Relaxed structures: LiMoOsAl

In LiMoOsAl, one Al atom in 8 was replaced by Cd or In. All runs used one cell of 32 atoms, in which the atoms and the lattice relaxed.

LiMoOsAl (F-43m), relaxed in PBEsol:
{"group": "F-43m", "cell": {"a": 6.014}, "sites": [["Al", "4c", 0.25, 0.25, 0.25], ["Li", "4a", 0, 0, 0], ["Mo", "4d", 0.25, 0.25, 0.75], ["Os", "4b", 0, 0, 0.5]]}

LiMoOsAl (F-43m), relaxed in r2SCAN+SOC:
{"group": "F-43m", "cell": {"a": 6.039}, "sites": [["Al", "4c", 0.25, 0.25, 0.25], ["Li", "4a", 0, 0, 0], ["Mo", "4d", 0.25, 0.25, 0.75], ["Os", "4b", 0, 0, 0.5]]}

LiMoOsAl (F-43m), relaxed in HSE06:
{"group": "F-43m", "cell": {"a": 6.012}, "sites": [["Al", "4c", 0.25, 0.25, 0.25], ["Li", "4a", 0, 0, 0], ["Mo", "4d", 0.25, 0.25, 0.75], ["Os", "4b", 0, 0, 0.5]]}

Cd substituting for Al in LiMoOsAl (F-43m), 1 in 8, relaxed in r2SCAN:
{"group": "F-43m", "cell": {"a": 12.124}, "sites": [["Al", "4b", 0, 0, 0.5], ["Al", "24g", 0.0001, 0.25, 0.25], ["Cd", "4a", 0, 0, 0], ["Li", "16e", 0.1254, 0.1254, 0.1254], ["Li", "16e", 0.1255, 0.1255, 0.6255], ["Mo", "4c", 0.25, 0.25, 0.25], ["Mo", "4d", 0.25, 0.25, 0.75], ["Mo", "24f", 0, 0, 0.2512], ["Os", "16e", 0.1249, 0.1249, 0.3751], ["Os", "16e", 0.1284, 0.1284, 0.8716]]}

Cd substituting for Al in LiMoOsAl (F-43m), 1 in 8, relaxed in PBEsol:
{"group": "F-43m", "cell": {"a": 12.072}, "sites": [["Al", "4b", 0, 0, 0.5], ["Al", "24g", 0.0002, 0.25, 0.25], ["Cd", "4a", 0, 0, 0], ["Li", "16e", 0.1253, 0.1253, 0.1253], ["Li", "16e", 0.1255, 0.1255, 0.6255], ["Mo", "4c", 0.25, 0.25, 0.25], ["Mo", "4d", 0.25, 0.25, 0.75], ["Mo", "24f", 0, 0, 0.251], ["Os", "16e", 0.1249, 0.1249, 0.3751], ["Os", "16e", 0.1283, 0.1283, 0.8717]]}

Cd substituting for Al in LiMoOsAl (F-43m), 1 in 8, relaxed in r2SCAN+SOC:
{"group": "F-43m", "cell": {"a": 12.124}, "sites": [["Al", "4b", 0, 0, 0.5], ["Al", "24g", 0.0001, 0.25, 0.25], ["Cd", "4a", 0, 0, 0], ["Li", "16e", 0.1254, 0.1254, 0.1254], ["Li", "16e", 0.1255, 0.1255, 0.6255], ["Mo", "4c", 0.25, 0.25, 0.25], ["Mo", "4d", 0.25, 0.25, 0.75], ["Mo", "24f", 0, 0, 0.2512], ["Os", "16e", 0.1249, 0.1249, 0.3751], ["Os", "16e", 0.1283, 0.1283, 0.8717]]}

Cd substituting for Al in LiMoOsAl (F-43m), 1 in 8, relaxed in HSE06:
{"group": "F-43m", "cell": {"a": 12.069}, "sites": [["Al", "4b", 0, 0, 0.5], ["Al", "24g", 0, 0.25, 0.75], ["Cd", "4a", 0, 0, 0], ["Li", "16e", 0.1255, 0.1255, 0.1255], ["Li", "16e", 0.1256, 0.1256, 0.6256], ["Mo", "4c", 0.25, 0.25, 0.25], ["Mo", "4d", 0.25, 0.25, 0.75], ["Mo", "24f", 0, 0, 0.2511], ["Os", "16e", 0.1249, 0.1249, 0.3751], ["Os", "16e", 0.1283, 0.1283, 0.8717]]}

In substituting for Al in LiMoOsAl (F-43m), 1 in 8, relaxed in r2SCAN:
{"group": "F-43m", "cell": {"a": 12.131}, "sites": [["Al", "4b", 0, 0, 0.5], ["Al", "24g", 0.0001, 0.25, 0.75], ["In", "4a", 0, 0, 0], ["Li", "16e", 0.1257, 0.1257, 0.6257], ["Li", "16e", 0.1265, 0.1265, 0.1265], ["Mo", "4c", 0.25, 0.25, 0.25], ["Mo", "4d", 0.25, 0.25, 0.75], ["Mo", "24f", 0, 0, 0.2516], ["Os", "16e", 0.1248, 0.1248, 0.3752], ["Os", "16e", 0.1279, 0.1279, 0.8721]]}

In substituting for Al in LiMoOsAl (F-43m), 1 in 8, relaxed in PBEsol:
{"group": "F-43m", "cell": {"a": 12.08}, "sites": [["Al", "4b", 0, 0, 0.5], ["Al", "24g", 0, 0.25, 0.75], ["In", "4a", 0, 0, 0], ["Li", "16e", 0.1256, 0.1256, 0.6256], ["Li", "16e", 0.1264, 0.1264, 0.1264], ["Mo", "4c", 0.25, 0.25, 0.25], ["Mo", "4d", 0.25, 0.25, 0.75], ["Mo", "24f", 0, 0, 0.2515], ["Os", "16e", 0.1248, 0.1248, 0.3752], ["Os", "16e", 0.1278, 0.1278, 0.8722]]}

In substituting for Al in LiMoOsAl (F-43m), 1 in 8, relaxed in r2SCAN+SOC:
{"group": "F-43m", "cell": {"a": 12.131}, "sites": [["Al", "4b", 0, 0, 0.5], ["Al", "24g", 0.0001, 0.25, 0.75], ["In", "4a", 0, 0, 0], ["Li", "16e", 0.1257, 0.1257, 0.6257], ["Li", "16e", 0.1265, 0.1265, 0.1265], ["Mo", "4c", 0.25, 0.25, 0.25], ["Mo", "4d", 0.25, 0.25, 0.75], ["Mo", "24f", 0, 0, 0.2516], ["Os", "16e", 0.1248, 0.1248, 0.3752], ["Os", "16e", 0.1278, 0.1278, 0.8722]]}

In substituting for Al in LiMoOsAl (F-43m), 1 in 8, relaxed in HSE06:
{"group": "F-43m", "cell": {"a": 12.076}, "sites": [["Al", "4b", 0, 0, 0.5], ["Al", "24g", 0.0002, 0.25, 0.75], ["In", "4a", 0, 0, 0], ["Li", "16e", 0.1257, 0.1257, 0.6257], ["Li", "16e", 0.1265, 0.1265, 0.1265], ["Mo", "4c", 0.25, 0.25, 0.25], ["Mo", "4d", 0.25, 0.25, 0.75], ["Mo", "24f", 0, 0, 0.2516], ["Os", "16e", 0.1247, 0.1247, 0.3753], ["Os", "16e", 0.1278, 0.1278, 0.8722]]}
